Crystal record: Y2AuZn (Pmma)

The starting structure is a calculated one from the Alexandria database (agm005606226).

We optimised the atoms and lattice with plane-wave r2SCAN in VASP, keeping the symmetry. We then ran OFR2 (VASP) on the result. For comparison we relaxed it with PBEsol (VASP) and the machine-learned potential MACE-MPA-0.

Computing times, on virtual CPUs of a shared AMD EPYC server
Method | k-points | One run
r2SCAN (VASP) | 7×10×4 | not given
r2SCAN (GPAW) | 7×10×4 | 4.2 min on 8 CPUs
PBEsol (VASP) | 7×10×4 | not given
OFR2 (VASP) | 7×10×4 | not given
MACE-MPA-0 | n/a | under 1 s on 1 CPU
One run is the wall time to compute the 8-atom cell from scratch, at fixed geometry with those k-points, plus any analysis of its bands, orbitals and charges, which differs between methods.

OFR2 is an orbital-free form of r2SCAN, made for metals, which takes the density's Laplacian in place of the kinetic energy density. The density of states is a broadened average over interpolated bands, and can be 20% or more from the value at the Fermi level itself.

The crystal is orthorhombic (Pmma). Its primitive cell in fractional coordinates:
a, b, c = 5.04, 3.587, 10.099 Å; α, β, γ = 90°, 90°, 90°
Zn 0.75 0.5 0.8818
Zn 0.25 0.5 0.1182
Y 0.75 0 0.1257
Y 0.25 0 0.8743
Y 0.75 0 0.624
Y 0.25 0 0.376
Au 0.75 0.5 0.3682
Au 0.25 0.5 0.6318

Property | Method and value
Formation energy (eV/atom) | r2SCAN gives −0.687, PBEsol gives −0.624, MACE-MPA-0 gives −0.622
Volume per atom (Å³) | r2SCAN gives 22.83, PBEsol gives 22.06, MACE-MPA-0 gives 23.27
Bulk modulus (GPa) | MACE-MPA-0 gives 68
Density of states within 0.4 eV of E_F (states/eV per atom) | r2SCAN gives 0.63, PBEsol gives 0.76, OFR2 gives 0.70

It has no band gap in r2SCAN.

At 0 K, MACE-MPA-0 finds no imaginary vibration in a supercell of 64 atoms.